Relaxed structures: WSi2

Films of WSi2 were cut with (0001) or (11-20) faces. Each has the bulk's composition, and bare surfaces. The in-plane lattice was held at the bulk's, and all atoms relaxed.

The (11-20) surface of WSi2 (P6422), 10.0 Å film, relaxed in PBE:
39
Lattice="6.6465 0 0 0 7.9916 0 0 0 22.2285" pbc="T T F"
Si 2.11 2.672 6.392
Si 2.321 5.32 6.392
W 2.216 0 6.65
Si 4.476 0.627 7.467
Si 4.429 3.363 7.51
Si 0.002 4.629 7.51
Si 6.601 7.365 7.467
W 0.007 1.992 7.723
W 4.424 6 7.723
Si 2.286 1.294 8.765
W 2.216 3.996 8.818
Si 2.145 6.697 8.765
Si 0.014 0.629 9.878
Si 4.417 7.362 9.878
W 4.42 2.003 9.978
Si 6.64 3.348 9.961
Si 4.437 4.644 9.961
W 0.011 5.989 9.978
W 2.216 0 11.114
Si 2.216 2.697 11.114
Si 2.216 5.295 11.114
Si 4.417 0.629 12.35
W 0.011 2.003 12.251
Si 4.437 3.348 12.268
Si 6.64 4.644 12.268
W 4.42 5.989 12.251
Si 0.014 7.362 12.35
W 2.216 3.996 13.41
Si 2.145 1.294 13.464
Si 2.286 6.697 13.464
W 4.424 1.992 14.506
W 0.007 6 14.506
Si 0.002 3.363 14.719
Si 4.429 4.629 14.719
Si 6.601 0.627 14.761
Si 4.476 7.365 14.761
W 2.216 0 15.578
Si 2.321 2.672 15.837
Si 2.11 5.32 15.837
